Relaxed structures: KO3Br

The amount of Ba in KO3Br was varied, by putting it in place of one K atom in cells of 35 and 20 atoms. In each cell the atoms and the lattice relaxed.

Ba substituting for K in KO3Br (R3m), 14.3% Ba, relaxed in r2SCAN (VASP):
{"group": "R3", "cell": {"a": 15.784, "c": 7.973}, "sites": [["Ba", "3a", 0, 0, 0.9592], ["Br", "3a", 0, 0, 0.4886], ["Br", "9b", 0.0473, 0.8115, 0.1582], ["Br", "9b", 0.1438, 0.4299, 0.4894], ["K", "9b", 0.049, 0.8061, 0.6386], ["K", "9b", 0.1409, 0.4253, 0.9846], ["O", "9b", 0.0038, 0.4001, 0.2626], ["O", "9b", 0.0191, 0.5148, 0.9246], ["O", "9b", 0.0237, 0.8981, 0.234], ["O", "9b", 0.0572, 0.2039, 0.9108], ["O", "9b", 0.0795, 0.7033, 0.9243], ["O", "9b", 0.1046, 0.0209, 0.5838], ["O", "9b", 0.2025, 0.7473, 0.575]]}

Ba substituting for K in KO3Br (R3m), 14.3% Ba, relaxed in PBEsol (VASP):
{"group": "R3", "cell": {"a": 15.667, "c": 7.927}, "sites": [["Ba", "3a", 0, 0, 0.9606], ["Br", "3a", 0, 0, 0.4876], ["Br", "9b", 0.0474, 0.8116, 0.1568], ["Br", "9b", 0.1441, 0.4302, 0.4885], ["K", "9b", 0.0488, 0.8061, 0.6399], ["K", "9b", 0.1411, 0.4256, 0.985], ["O", "9b", 0.0051, 0.4003, 0.262], ["O", "9b", 0.0178, 0.5133, 0.9241], ["O", "9b", 0.0234, 0.8993, 0.2346], ["O", "9b", 0.0587, 0.2039, 0.9115], ["O", "9b", 0.079, 0.7044, 0.9235], ["O", "9b", 0.1061, 0.0213, 0.5839], ["O", "9b", 0.2017, 0.7456, 0.5759]]}

Ba substituting for K in KO3Br (R3m), 25% Ba, relaxed in r2SCAN (VASP) (doubtful):
{"group": "R3m", "cell": {"a": 11.865, "c": 7.933}, "sites": [["Ba", "3a", 0, 0, 0.967], ["Br", "3a", 0, 0, 0.4926], ["Br", "9b", 0.1668, 0.3336, 0.8187], ["K", "9b", 0.002, 0.501, 0.9746], ["O", "9b", 0.0735, 0.147, 0.5892], ["O", "9b", 0.1827, 0.0913, 0.2437], ["O", "18c", 0.0191, 0.2567, 0.9203]]}

Ba substituting for K in KO3Br (R3m), 25% Ba, relaxed in PBEsol (VASP):
{"group": "R3m", "cell": {"a": 11.763, "c": 7.856}, "sites": [["Ba", "3a", 0, 0, 0.967], ["Br", "3a", 0, 0, 0.4912], ["Br", "9b", 0.0004, 0.5002, 0.484], ["K", "9b", 0.0019, 0.5009, 0.9746], ["O", "9b", 0.0746, 0.1491, 0.5899], ["O", "9b", 0.1809, 0.0905, 0.244], ["O", "18c", 0.0166, 0.2551, 0.9207]]}
